Ti3W4 (R-3m)

The starting structure is that of W (Im-3m), with 3/7 of the W replaced by Ti in one ordered arrangement.

Our DFT code relaxed the cell in r2SCAN, with our DFT code's soft PAW datasets, plane waves to 500 eV, Gaussian smearing of 0.1 eV. That geometry also served for the hybrid HSE06 (our DFT code). A copy was also relaxed with PBEsol (our DFT code) and the machine-learned potential PET-OMAD-S.

Computing times, on virtual CPUs of a shared AMD EPYC server
Method | k-points | One run
r2SCAN (our DFT code) | 9×9×9 | 52 s on 1 CPU
r2SCAN (VASP) | 9×9×9 | not given
PBEsol (our DFT code) | 9×9×9 | 33 s on 1 CPU
r2SCAN+SOC (our DFT code) | 9×9×9 | 57 s on 2 CPUs
HSE06 (our DFT code) | 9×9×9 | 98 s on 12 CPUs
HSE12s (our DFT code) | 9×9×9 | 56 s on 12 CPUs
PET-OMAD-S | n/a | under 1 s on 1 CPU
One run is the wall time to compute the 7-atom cell from scratch, at fixed geometry with those k-points, plus any analysis of its bands, orbitals and charges, which differs between methods.

HSE06 tends to make a metal's bands too wide and its moments too large, so a GGA is often nearer to measurement. The density of states is a broadened average over interpolated bands, and can be 20% or more from the value at the Fermi level itself.

The crystal is trigonal (R-3m). Its primitive cell in extended XYZ format, in Å:
7
Lattice="4.4978 0 0 -2.2489 -3.8952 0 0 2.5968 -6.4041" pbc="T T T"
Ti 0 0 -4.115
Ti 2.249 1.298 -3.202
Ti 2.249 -1.298 -2.289
W 0 0 -1.341
W 0 -2.597 -0.483
W 2.249 1.298 -5.921
W 2.249 -1.298 -5.063

Formation energy (eV/atom): r2SCAN gives −0.013, PBEsol gives −0.031, PET-OMAD-S gives −0.018
Volume per atom (Å³): r2SCAN gives 16.03, PBEsol gives 15.69, PET-OMAD-S gives 15.68
Bulk modulus (GPa): PBEsol gives 221, PET-OMAD-S gives 197
Density of states at E_F (states/eV per atom): r2SCAN gives 0.97, HSE06 gives 0.64, PBEsol gives 1.11
Shear modulus (GPa): PBEsol gives 82, PET-OMAD-S gives 48
Debye temperature from elasticity (K): PBEsol gives 332, PET-OMAD-S gives 256
Highest phonon at Γ (cm⁻¹): PBEsol gives 271, PET-OMAD-S gives 277

It has no band gap in r2SCAN, and the states at the Fermi level are mainly Ti d and W d. It has none in HSE06 or HSE12s either.

At 0 K, PBEsol finds no imaginary vibration at the zone centre.